Relaxed structures: PdNi3GeSi3

One point defect at a time was put into PdNi3GeSi3: Si vacancy; Ni vacancy; Pd-on-Ni antisite. The perfect cell has 32 atoms. Its lattice was held, and the atoms relaxed.

A neutral Si vacancy in PdNi3GeSi3 (R3), 32-atom cell, relaxed in r2SCAN:
31
Lattice="-6.4554 3.727 -2.7339 -6.4554 -3.727 2.7339 0 7.4541 2.7339" pbc="T T T"
Pd -6.486 3.689 -1.544
Ni -4.843 1.598 -0.515
Ni -5.56 6.253 -0.493
Ni -2.337 0.623 -0.411
Ni -9.005 3.164 -0.327
Si -10.623 -0.636 0.534
Si -4.131 -0.571 0.518
Si -0.634 2.267 0.509
Si -6.919 2.401 0.525
Si -11.27 3.899 0.471
Si -7.239 4.948 0.497
Si -8.192 9.515 0.517
Pd -9.563 5.53 1.096
Pd -6.427 0.058 1.196
Pd -3.244 5.604 1.226
Ge -3.428 2.19 1.304
Ge -6.485 7.445 1.387
Ge -9.743 1.729 1.46
Ni -8.876 -0.449 2.192
Ni -8.857 7.925 2.213
Ni -4.853 -2.001 2.315
Ni -8.03 3.577 2.305
Ni -1.614 3.645 2.295
Ni -12.187 5.183 2.278
Ni -5.829 5.263 2.41
Ni -5.558 2.335 2.462
Si -8.083 5.774 3.145
Si -7.433 1.254 3.217
Si -10.291 4.112 3.16
Si -3.934 4.12 3.152
Ge -6.477 3.739 4.162

A neutral Si vacancy in PdNi3GeSi3 (R3), 32-atom cell, relaxed in PBEsol:
31
Lattice="-6.4531 3.7257 -2.7222 -6.4531 -3.7257 2.7222 0 7.4514 2.7222" pbc="T T T"
Pd -6.472 3.69 -1.527
Ni -4.844 1.613 -0.514
Ni -5.547 6.247 -0.487
Ni -2.327 0.614 -0.406
Ni -9.011 3.213 -0.356
Si -3.846 7.825 0.435
Si -10.625 -0.615 0.529
Si -4.144 -0.565 0.501
Si -0.636 2.253 0.508
Si -6.936 2.375 0.513
Si -11.261 3.903 0.468
Si -7.256 4.954 0.482
Si -8.161 9.51 0.505
Pd -9.571 5.542 1.136
Pd -6.424 0.048 1.202
Pd -3.247 5.594 1.234
Ge -3.406 2.135 1.308
Ge -6.481 7.449 1.382
Ge -9.727 1.748 1.452
Ni -8.879 -0.444 2.187
Ni -8.83 7.952 2.216
Ni -4.847 -2.006 2.301
Ni -8.038 3.567 2.288
Ni -1.619 3.623 2.283
Ni -12.199 5.187 2.268
Ni -5.551 2.329 2.44
Ni -5.825 5.26 2.38
Si -3.935 4.103 3.139
Si -8.066 5.772 3.142
Si -7.442 1.262 3.201
Ge -6.473 3.736 4.138

A neutral Ni vacancy in PdNi3GeSi3 (R3), 32-atom cell, relaxed in r2SCAN:
31
Lattice="-6.4554 3.727 -2.7339 -6.4554 -3.727 2.7339 0 7.4541 2.7339" pbc="T T T"
Pd -6.462 3.764 -1.655
Ni -4.852 1.827 -0.462
Ni -8.961 3.321 -0.422
Ni -5.584 6.105 -0.392
Si -10.627 -0.543 0.444
Si -4.163 -0.63 0.53
Si -0.61 2.344 0.538
Si -7.049 2.354 0.496
Si -11.31 3.866 0.511
Si -4.983 3.917 0.532
Si -3.851 7.912 0.512
Si -7.365 4.911 0.598
Pd -3.241 5.589 1.134
Pd -6.448 0.014 1.184
Pd -9.644 5.538 1.204
Ge -9.619 1.869 1.381
Ge -3.231 1.914 1.384
Ge -6.437 7.497 1.403
Ni -8.945 -0.461 2.211
Ni -4.823 -2.017 2.311
Ni -5.535 2.36 2.341
Ni -1.608 3.643 2.328
Ni -12.175 5.181 2.309
Ni -8.759 7.986 2.254
Ni -2.404 7.969 2.31
Ni -5.738 5.194 2.361
Si -7.369 1.234 3.246
Si -3.855 4.127 3.217
Si -8.094 5.659 3.169
Si -1.679 5.798 3.191
Ge -6.633 3.713 4.019

A neutral Ni vacancy in PdNi3GeSi3 (R3), 32-atom cell, relaxed in PBEsol:
31
Lattice="-6.4531 3.7257 -2.7222 -6.4531 -3.7257 2.7222 0 7.4514 2.7222" pbc="T T T"
Pd -6.458 3.749 -1.616
Ni -4.852 1.786 -0.456
Ni -8.966 3.332 -0.439
Ni -5.561 6.106 -0.413
Si -10.634 -0.531 0.447
Si -4.179 -0.606 0.516
Si -7.064 2.334 0.505
Si -0.634 2.306 0.52
Si -11.3 3.872 0.502
Si -4.93 3.914 0.498
Si -3.847 7.893 0.505
Si -8.108 9.509 0.458
Si -7.375 4.93 0.581
Pd -6.463 0.004 1.205
Pd -9.65 5.544 1.217
Pd -3.229 5.591 1.167
Ge -9.613 1.899 1.387
Ge -3.227 1.902 1.385
Ge -6.432 7.48 1.397
Ni -8.981 -0.428 2.215
Ni -4.832 -2.023 2.298
Ni -5.523 2.365 2.309
Ni -1.603 3.608 2.312
Ni -12.184 5.192 2.294
Ni -5.734 5.19 2.323
Ni -8.742 7.993 2.255
Ni -2.377 7.978 2.304
Si -7.378 1.248 3.23
Si -3.86 4.116 3.213
Si -8.087 5.673 3.163
Ge -6.618 3.716 3.998

A neutral Pd-on-Ni antisite in PdNi3GeSi3 (R3), 32-atom cell, relaxed in r2SCAN:
32
Lattice="-6.4554 3.727 -2.7339 -6.4554 -3.727 2.7339 0 7.4541 2.7339" pbc="T T T"
Pd -6.443 3.735 -1.518
Ni -9.005 3.303 -0.456
Ni -5.507 6.16 -0.451
Ni -4.837 1.738 -0.409
Ni -2.553 3.317 -0.378
Si -7.079 2.219 0.394
Si -7.393 5.064 0.4
Si -10.592 -0.606 0.517
Si -4.151 -0.594 0.474
Si -0.627 2.281 0.484
Si -11.334 3.903 0.488
Si -4.907 3.903 0.51
Si -3.922 7.884 0.539
Si -8.106 9.498 0.461
Pd -6.453 -0.024 1.202
Pd -9.712 5.637 1.216
Pd -3.218 5.58 1.197
Ge -9.729 1.794 1.375
Ge -3.24 1.843 1.423
Ge -6.467 7.45 1.398
Ni -4.822 -1.981 2.275
Ni -5.544 2.365 2.27
Pd -8.055 3.595 2.268
Ni -1.617 3.578 2.301
Ni -12.24 5.19 2.295
Ni -5.748 5.215 2.272
Ni -8.755 8.011 2.258
Ni -2.304 8.007 2.314
Si -7.359 1.207 3.246
Si -3.862 4.169 3.206
Si -8.164 5.821 3.278
Ge -6.37 3.729 4.16

A neutral Pd-on-Ni antisite in PdNi3GeSi3 (R3), 32-atom cell, relaxed in PBEsol:
32
Lattice="-6.4531 3.7257 -2.7222 -6.4531 -3.7257 2.7222 0 7.4514 2.7222" pbc="T T T"
Pd -6.441 3.732 -1.486
Ni -9.009 3.309 -0.457
Ni -5.5 6.155 -0.452
Ni -4.838 1.722 -0.418
Ni -2.559 3.32 -0.389
Si -7.082 2.207 0.401
Si -7.4 5.07 0.409
Si -10.603 -0.595 0.508
Si -4.157 -0.579 0.471
Si -0.632 2.264 0.478
Si -11.308 3.903 0.487
Si -4.89 3.901 0.509
Si -3.923 7.862 0.522
Si -8.089 9.501 0.455
Pd -6.441 -0.017 1.223
Pd -9.703 5.631 1.23
Pd -3.224 5.578 1.214
Ge -9.722 1.794 1.371
Ge -3.236 1.843 1.412
Ge -6.467 7.45 1.391
Ni -8.746 8.01 2.24
Ni -4.822 -1.994 2.262
Ni -5.525 2.376 2.267
Pd -8.059 3.577 2.259
Ni -1.622 3.571 2.282
Ni -12.243 5.195 2.279
Ni -5.766 5.225 2.265
Ni -2.289 8.011 2.29
Si -7.372 1.224 3.225
Si -3.873 4.147 3.187
Si -8.129 5.824 3.247
Ge -6.379 3.731 4.148
